Relaxed structures: InAlNSb

In InAlNSb, one Sb atom in 7 was replaced by S, Ge or Se. All runs used one cell of 28 atoms, in which the atoms and the lattice relaxed.

S substituting for Sb in InAlNSb (R3m), 1 in 7, relaxed in r2SCAN (VASP):
{"group": "R3", "cell": {"a": 10.342, "c": 19.261}, "sites": [["Al", "3a", 0, 0, 0.3073], ["Al", "9b", 0.0421, 0.821, 0.9729], ["Al", "9b", 0.1486, 0.4254, 0.3085], ["In", "3a", 0, 0, 0.7646], ["In", "9b", 0.0419, 0.8052, 0.4335], ["In", "9b", 0.1419, 0.428, 0.7686], ["N", "3a", 0, 0, 0.4036], ["N", "9b", 0.0464, 0.8154, 0.0689], ["N", "9b", 0.1469, 0.43, 0.4055], ["S", "3a", 0, 0, 0.9227], ["Sb", "9b", 0.0572, 0.8129, 0.5791], ["Sb", "9b", 0.1431, 0.4223, 0.9136]]}

S substituting for Sb in InAlNSb (R3m), 1 in 7, relaxed in PBEsol (VASP):
{"group": "R3", "cell": {"a": 10.231, "c": 19.46}, "sites": [["Al", "3a", 0, 0, 0.8342], ["Al", "9b", 0.0558, 0.2412, 0.4991], ["Al", "9b", 0.1539, 0.7091, 0.8355], ["In", "3a", 0, 0, 0.3771], ["In", "9b", 0.0468, 0.2388, 0.042], ["In", "9b", 0.1391, 0.7088, 0.3768], ["N", "3a", 0, 0, 0.7386], ["N", "9b", 0.0506, 0.24, 0.4031], ["N", "9b", 0.1477, 0.713, 0.7402], ["S", "3a", 0, 0, 0.2199], ["Sb", "9b", 0.0529, 0.2437, 0.8981], ["Sb", "9b", 0.146, 0.7222, 0.2319]]}

Ge substituting for Sb in InAlNSb (R3m), 1 in 7, relaxed in r2SCAN (VASP):
{"group": "R3", "cell": {"a": 10.248, "c": 19.554}, "sites": [["Al", "3a", 0, 0, 0.1657], ["Al", "9b", 0.0432, 0.8214, 0.8319], ["Al", "9b", 0.1453, 0.4301, 0.1671], ["Ge", "3a", 0, 0, 0.7697], ["In", "3a", 0, 0, 0.6341], ["In", "9b", 0.0463, 0.8077, 0.2902], ["In", "9b", 0.1416, 0.4283, 0.6252], ["N", "3a", 0, 0, 0.2603], ["N", "9b", 0.0465, 0.8106, 0.9268], ["N", "9b", 0.1438, 0.4288, 0.2617], ["Sb", "9b", 0.0493, 0.808, 0.4346], ["Sb", "9b", 0.1421, 0.4244, 0.7691]]}

Ge substituting for Sb in InAlNSb (R3m), 1 in 7, relaxed in PBEsol (VASP):
{"group": "R3", "cell": {"a": 10.129, "c": 19.74}, "sites": [["Al", "3a", 0, 0, 0.4047], ["Al", "9b", 0.0499, 0.2372, 0.07], ["Al", "9b", 0.156, 0.7084, 0.404], ["Ge", "3a", 0, 0, 0.805], ["In", "3a", 0, 0, 0.94], ["In", "9b", 0.0469, 0.2394, 0.613], ["In", "9b", 0.1408, 0.7125, 0.9487], ["N", "3a", 0, 0, 0.3106], ["N", "9b", 0.0486, 0.2372, 0.976], ["N", "9b", 0.1443, 0.7131, 0.3099], ["Sb", "9b", 0.0537, 0.2445, 0.47], ["Sb", "9b", 0.1415, 0.7177, 0.805]]}

Se substituting for Sb in InAlNSb (R3m), 1 in 7, relaxed in r2SCAN (VASP):
{"group": "R3", "cell": {"a": 10.379, "c": 19.305}, "sites": [["Al", "3a", 0, 0, 0.4065], ["Al", "9b", 0.0541, 0.24, 0.072], ["Al", "9b", 0.1487, 0.7114, 0.4074], ["In", "3a", 0, 0, 0.9495], ["In", "9b", 0.0476, 0.2384, 0.6128], ["In", "9b", 0.14, 0.7102, 0.9471], ["N", "3a", 0, 0, 0.3104], ["N", "9b", 0.0493, 0.2363, 0.9754], ["N", "9b", 0.1479, 0.7135, 0.3117], ["Sb", "9b", 0.0508, 0.2419, 0.4676], ["Sb", "9b", 0.1459, 0.7212, 0.8016], ["Se", "3a", 0, 0, 0.797]]}

Se substituting for Sb in InAlNSb (R3m), 1 in 7, relaxed in PBEsol (VASP):
{"group": "R3", "cell": {"a": 10.266, "c": 19.494}, "sites": [["Al", "3a", 0, 0, 0.8335], ["Al", "9b", 0.0531, 0.2397, 0.4986], ["Al", "9b", 0.1483, 0.7119, 0.8349], ["In", "3a", 0, 0, 0.3778], ["In", "9b", 0.0474, 0.2385, 0.0424], ["In", "9b", 0.1403, 0.7103, 0.3766], ["N", "3a", 0, 0, 0.7381], ["N", "9b", 0.0494, 0.2384, 0.4029], ["N", "9b", 0.1471, 0.7135, 0.7397], ["Sb", "9b", 0.0494, 0.241, 0.8981], ["Sb", "9b", 0.1456, 0.7196, 0.2317], ["Se", "3a", 0, 0, 0.2259]]}
